Relaxed structures: MnFePtNi

Shear strain was applied to MnFePtNi between [100] and [010]. The strain is the decrease of the right angle between them, in hundredths of a radian. Indices refer to the conventional cell of the ordered crystal (Pmmm). On the tetragonal axes of the simpler crystal in which Mn and Fe aren't told apart, [010] is of the type <100> and [100] is of the type <100>. Only the atoms relaxed in the strained cells.

MnFePtNi (Pmmm), +2.25% shear strain between [100] and [010], spin-polarized, relaxed in PBEsol (GPAW):
{"group": "P2/m", "cell": {"a": 3.646, "b": 3.69, "c": 3.666, "beta": 91.29}, "sites": [["Fe", "1a", 0, 0, 0], ["Mn", "1g", 0.5, 0, 0.5], ["Ni", "1f", 0, 0.5, 0.5], ["Pt", "1e", 0.5, 0.5, 0]]}

MnFePtNi (Pmmm), +4.5% shear strain between [100] and [010], spin-polarized, relaxed in PBEsol (GPAW):
{"group": "P2/m", "cell": {"a": 3.647, "b": 3.69, "c": 3.667, "beta": 92.58}, "sites": [["Fe", "1a", 0, 0, 0], ["Mn", "1g", 0.5, 0, 0.5], ["Ni", "1f", 0, 0.5, 0.5], ["Pt", "1e", 0.5, 0.5, 0]]}

MnFePtNi (Pmmm), +6.75% shear strain between [100] and [010], spin-polarized, relaxed in PBEsol (GPAW):
{"group": "P2/m", "cell": {"a": 3.648, "b": 3.69, "c": 3.668, "beta": 93.87}, "sites": [["Fe", "1a", 0, 0, 0], ["Mn", "1g", 0.5, 0, 0.5], ["Ni", "1f", 0, 0.5, 0.5], ["Pt", "1e", 0.5, 0.5, 0]]}
